Relaxed structures: Hf2Zr3C2N3

In Hf2Zr3C2N3, one C atom in 8 (next to 3 Hf and 3 Zr) was replaced by B, F or P. All runs used one cell of 40 atoms, in which the atoms and the lattice relaxed.

Hf2Zr3C2N3 (R3m), relaxed in r2SCAN:
{"group": "R3m", "cell": {"a": 3.263, "c": 39.985}, "sites": [["C", "3a", 0, 0, 0.3986], ["C", "3a", 0, 0, 0.8023], ["Hf", "3a", 0, 0, 0.2987], ["Hf", "3a", 0, 0, 0.5], ["N", "3a", 0, 0, 0.2007], ["N", "3a", 0, 0, 0.6012], ["N", "3a", 0, 0, 0.9973], ["Zr", "3a", 0, 0, 0.1001], ["Zr", "3a", 0, 0, 0.7001], ["Zr", "3a", 0, 0, 0.9011]]}

Hf2Zr3C2N3 (R3m), relaxed in PBEsol:
{"group": "R3m", "cell": {"a": 3.241, "c": 39.67}, "sites": [["C", "3a", 0, 0, 0.3987], ["C", "3a", 0, 0, 0.8021], ["Hf", "3a", 0, 0, 0.2989], ["Hf", "3a", 0, 0, 0.5002], ["N", "3a", 0, 0, 0.2007], ["N", "3a", 0, 0, 0.601], ["N", "3a", 0, 0, 0.9976], ["Zr", "3a", 0, 0, 0.1001], ["Zr", "3a", 0, 0, 0.6999], ["Zr", "3a", 0, 0, 0.901]]}

Hf2Zr3C2N3 (R3m), relaxed in HSE06:
{"group": "R3m", "cell": {"a": 3.253, "c": 39.839}, "sites": [["C", "3a", 0, 0, 0.1979], ["C", "3a", 0, 0, 0.6014], ["Hf", "3a", 0, 0, 0.5], ["Hf", "3a", 0, 0, 0.7013], ["N", "3a", 0, 0, 0.0024], ["N", "3a", 0, 0, 0.399], ["N", "3a", 0, 0, 0.7992], ["Zr", "3a", 0, 0, 0.0989], ["Zr", "3a", 0, 0, 0.2999], ["Zr", "3a", 0, 0, 0.9]]}

B substituting for C (next to 3 Hf and 3 Zr) in Hf2Zr3C2N3 (R3m), 1 in 8, relaxed in r2SCAN:
{"group": "R3m", "cell": {"a": 6.54, "c": 40.054}, "sites": [["B", "3a", 0, 0, 0.6984], ["C", "3a", 0, 0, 0.1019], ["C", "9b", 0.0001, 0.5001, 0.6977], ["C", "9b", 0.0011, 0.5005, 0.1018], ["Hf", "3a", 0, 0, 0.0002], ["Hf", "3a", 0, 0, 0.2012], ["Hf", "9b", 0.0001, 0.5, 0.2012], ["Hf", "9b", 0.0024, 0.5012, 0.9996], ["N", "3a", 0, 0, 0.2986], ["N", "3a", 0, 0, 0.5028], ["N", "3a", 0, 0, 0.8987], ["N", "9b", 0.0001, 0.5, 0.8988], ["N", "9b", 0.0002, 0.5001, 0.5029], ["N", "9b", 0.1677, 0.3355, 0.6321], ["Zr", "3a", 0, 0, 0.3998], ["Zr", "3a", 0, 0, 0.5989], ["Zr", "3a", 0, 0, 0.8], ["Zr", "9b", 0.0009, 0.5005, 0.5989], ["Zr", "9b", 0.1671, 0.3341, 0.1334], ["Zr", "9b", 0.168, 0.3359, 0.7334]]}

B substituting for C (next to 3 Hf and 3 Zr) in Hf2Zr3C2N3 (R3m), 1 in 8, relaxed in PBEsol:
{"group": "R3m", "cell": {"a": 6.494, "c": 39.722}, "sites": [["B", "3a", 0, 0, 0.6986], ["C", "3a", 0, 0, 0.1017], ["C", "9b", 0.0001, 0.5, 0.6979], ["C", "9b", 0.0009, 0.5005, 0.1016], ["Hf", "3a", 0, 0, 0.2011], ["Hf", "3a", 0, 0, 0.9999], ["Hf", "9b", 0.0001, 0.5001, 0.2011], ["Hf", "9b", 0.0032, 0.5016, 0.9993], ["N", "3a", 0, 0, 0.2988], ["N", "3a", 0, 0, 0.5025], ["N", "3a", 0, 0, 0.8989], ["N", "9b", 0.0002, 0.5001, 0.5025], ["N", "9b", 0.1667, 0.3335, 0.2323], ["N", "9b", 0.1676, 0.3352, 0.6322], ["Zr", "3a", 0, 0, 0.3997], ["Zr", "3a", 0, 0, 0.599], ["Zr", "3a", 0, 0, 0.8003], ["Zr", "9b", 0.0009, 0.5004, 0.5989], ["Zr", "9b", 0.1671, 0.3342, 0.1338], ["Zr", "9b", 0.1683, 0.3366, 0.7335]]}

B substituting for C (next to 3 Hf and 3 Zr) in Hf2Zr3C2N3 (R3m), 1 in 8, relaxed in HSE06:
{"group": "R3m", "cell": {"a": 6.52, "c": 39.917}, "sites": [["B", "3a", 0, 0, 0.3014], ["C", "3a", 0, 0, 0.8981], ["C", "9b", 0.1667, 0.3334, 0.6354], ["C", "9b", 0.1672, 0.3344, 0.2316], ["Hf", "3a", 0, 0, 0.7988], ["Hf", "3a", 0, 0, 0.9997], ["Hf", "9b", 0.1667, 0.3335, 0.1321], ["Hf", "9b", 0.1679, 0.3358, 0.3337], ["N", "3a", 0, 0, 0.1011], ["N", "3a", 0, 0, 0.4975], ["N", "3a", 0, 0, 0.7015], ["N", "9b", 0.0023, 0.5012, 0.7014], ["N", "9b", 0.1667, 0.3334, 0.4343], ["N", "9b", 0.1668, 0.3336, 0.8308], ["Zr", "3a", 0, 0, 0.2001], ["Zr", "3a", 0, 0, 0.4012], ["Zr", "3a", 0, 0, 0.6002], ["Zr", "9b", 0.0008, 0.5004, 0.1999], ["Zr", "9b", 0.0027, 0.5014, 0.5998], ["Zr", "9b", 0.1671, 0.3342, 0.7345]]}

F substituting for C (next to 3 Hf and 3 Zr) in Hf2Zr3C2N3 (R3m), 1 in 8, relaxed in r2SCAN:
{"group": "R3m", "cell": {"a": 6.533, "c": 40.01}, "sites": [["C", "3a", 0, 0, 0.8988], ["C", "9b", 0.0017, 0.5009, 0.8989], ["C", "9b", 0.167, 0.334, 0.6356], ["F", "3a", 0, 0, 0.3053], ["Hf", "3a", 0, 0, 0.7986], ["Hf", "3a", 0, 0, 0.9997], ["Hf", "9b", 0.1671, 0.3342, 0.1324], ["Hf", "9b", 0.1774, 0.3548, 0.3358], ["N", "3a", 0, 0, 0.1012], ["N", "3a", 0, 0, 0.4968], ["N", "3a", 0, 0, 0.7004], ["N", "9b", 0.0024, 0.5012, 0.1015], ["N", "9b", 0.1673, 0.3345, 0.8301], ["N", "9b", 0.1689, 0.3379, 0.0333], ["Zr", "3a", 0, 0, 0.2003], ["Zr", "3a", 0, 0, 0.4008], ["Zr", "3a", 0, 0, 0.6004], ["Zr", "9b", 0.001, 0.5005, 0.1996], ["Zr", "9b", 0.0025, 0.5012, 0.4006], ["Zr", "9b", 0.0143, 0.5072, 0.5982]]}

F substituting for C (next to 3 Hf and 3 Zr) in Hf2Zr3C2N3 (R3m), 1 in 8, relaxed in PBEsol:
{"group": "R3m", "cell": {"a": 6.487, "c": 39.704}, "sites": [["C", "3a", 0, 0, 0.8989], ["C", "9b", 0.0016, 0.5008, 0.899], ["C", "9b", 0.167, 0.3339, 0.6353], ["F", "3a", 0, 0, 0.3046], ["Hf", "3a", 0, 0, 0.7988], ["Hf", "3a", 0, 0, 0.9999], ["Hf", "9b", 0.1671, 0.3341, 0.1325], ["Hf", "9b", 0.1767, 0.3534, 0.3358], ["N", "3a", 0, 0, 0.101], ["N", "3a", 0, 0, 0.4972], ["N", "3a", 0, 0, 0.7007], ["N", "9b", 0.0016, 0.5008, 0.1012], ["N", "9b", 0.1672, 0.3343, 0.8305], ["N", "9b", 0.1686, 0.3372, 0.0334], ["Zr", "3a", 0, 0, 0.1999], ["Zr", "3a", 0, 0, 0.4008], ["Zr", "3a", 0, 0, 0.6003], ["Zr", "9b", 0.0009, 0.5005, 0.1993], ["Zr", "9b", 0.0013, 0.5006, 0.4006], ["Zr", "9b", 0.0135, 0.5068, 0.5983]]}

F substituting for C (next to 3 Hf and 3 Zr) in Hf2Zr3C2N3 (R3m), 1 in 8, relaxed in HSE06:
{"group": "R3m", "cell": {"a": 6.514, "c": 39.86}, "sites": [["C", "3a", 0, 0, 0.1013], ["C", "9b", 0.0007, 0.5004, 0.698], ["C", "9b", 0.1676, 0.3351, 0.4344], ["F", "3a", 0, 0, 0.695], ["Hf", "3a", 0, 0, 0.0003], ["Hf", "3a", 0, 0, 0.2014], ["Hf", "9b", 0.0011, 0.5005, 0.2009], ["Hf", "9b", 0.0213, 0.5106, 0.9976], ["N", "3a", 0, 0, 0.2993], ["N", "3a", 0, 0, 0.5029], ["N", "3a", 0, 0, 0.8989], ["N", "9b", 0.0014, 0.5007, 0.5029], ["N", "9b", 0.0046, 0.5023, 0.2999], ["N", "9b", 0.1679, 0.3358, 0.2321], ["Zr", "3a", 0, 0, 0.3997], ["Zr", "3a", 0, 0, 0.5991], ["Zr", "3a", 0, 0, 0.7996], ["Zr", "9b", 0.1671, 0.3343, 0.1337], ["Zr", "9b", 0.1682, 0.3364, 0.9328], ["Zr", "9b", 0.1741, 0.3481, 0.7353]]}

P substituting for C (next to 3 Hf and 3 Zr) in Hf2Zr3C2N3 (R3m), 1 in 8, relaxed in r2SCAN:
{"group": "R3m", "cell": {"a": 6.573, "c": 40.229}, "sites": [["C", "3a", 0, 0, 0.897], ["C", "9b", 0.0009, 0.5005, 0.3026], ["C", "9b", 0.167, 0.3341, 0.2313], ["Hf", "3a", 0, 0, 0.7987], ["Hf", "3a", 0, 0, 0], ["Hf", "9b", 0.1669, 0.3339, 0.1322], ["Hf", "9b", 0.1752, 0.3504, 0.3359], ["N", "3a", 0, 0, 0.1018], ["N", "3a", 0, 0, 0.4968], ["N", "3a", 0, 0, 0.7017], ["N", "9b", 0.0012, 0.5006, 0.1017], ["N", "9b", 0.0021, 0.501, 0.7014], ["N", "9b", 0.167, 0.3339, 0.8301], ["P", "3a", 0, 0, 0.3013], ["Zr", "3a", 0, 0, 0.1996], ["Zr", "3a", 0, 0, 0.4015], ["Zr", "3a", 0, 0, 0.6001], ["Zr", "9b", 0.0025, 0.5013, 0.1992], ["Zr", "9b", 0.0137, 0.5068, 0.5979], ["Zr", "9b", 0.1672, 0.3344, 0.735]]}

P substituting for C (next to 3 Hf and 3 Zr) in Hf2Zr3C2N3 (R3m), 1 in 8, relaxed in PBEsol:
{"group": "R3m", "cell": {"a": 6.525, "c": 39.93}, "sites": [["C", "3a", 0, 0, 0.103], ["C", "9b", 0.0008, 0.5004, 0.1019], ["C", "9b", 0.1671, 0.3341, 0.031], ["Hf", "3a", 0, 0, 0.2012], ["Hf", "3a", 0, 0, 0.9998], ["Hf", "9b", 0.0006, 0.5003, 0.201], ["Hf", "9b", 0.0166, 0.5083, 0.9972], ["N", "3a", 0, 0, 0.298], ["N", "3a", 0, 0, 0.5029], ["N", "3a", 0, 0, 0.8984], ["N", "9b", 0.0006, 0.5003, 0.5029], ["N", "9b", 0.1671, 0.3343, 0.2319], ["N", "9b", 0.1677, 0.3353, 0.6319], ["P", "3a", 0, 0, 0.6989], ["Zr", "3a", 0, 0, 0.3999], ["Zr", "3a", 0, 0, 0.5986], ["Zr", "3a", 0, 0, 0.8007], ["Zr", "9b", 0.0013, 0.5006, 0.5984], ["Zr", "9b", 0.1679, 0.3358, 0.1344], ["Zr", "9b", 0.1736, 0.3471, 0.7355]]}

P substituting for C (next to 3 Hf and 3 Zr) in Hf2Zr3C2N3 (R3m), 1 in 8, relaxed in HSE06:
{"group": "R3m", "cell": {"a": 6.552, "c": 40.086}, "sites": [["C", "3a", 0, 0, 0.103], ["C", "9b", 0.0007, 0.5004, 0.102], ["C", "9b", 0.1671, 0.3342, 0.031], ["Hf", "3a", 0, 0, 0], ["Hf", "3a", 0, 0, 0.2013], ["Hf", "9b", 0.0006, 0.5003, 0.2012], ["Hf", "9b", 0.0168, 0.5084, 0.9974], ["N", "3a", 0, 0, 0.2981], ["N", "3a", 0, 0, 0.5029], ["N", "3a", 0, 0, 0.8984], ["N", "9b", 0.0007, 0.5003, 0.5029], ["N", "9b", 0.1672, 0.3345, 0.2319], ["N", "9b", 0.1676, 0.3353, 0.6318], ["P", "3a", 0, 0, 0.699], ["Zr", "3a", 0, 0, 0.4], ["Zr", "3a", 0, 0, 0.5985], ["Zr", "3a", 0, 0, 0.8004], ["Zr", "9b", 0.001, 0.5005, 0.5983], ["Zr", "9b", 0.168, 0.3359, 0.1341], ["Zr", "9b", 0.1736, 0.3472, 0.7355]]}
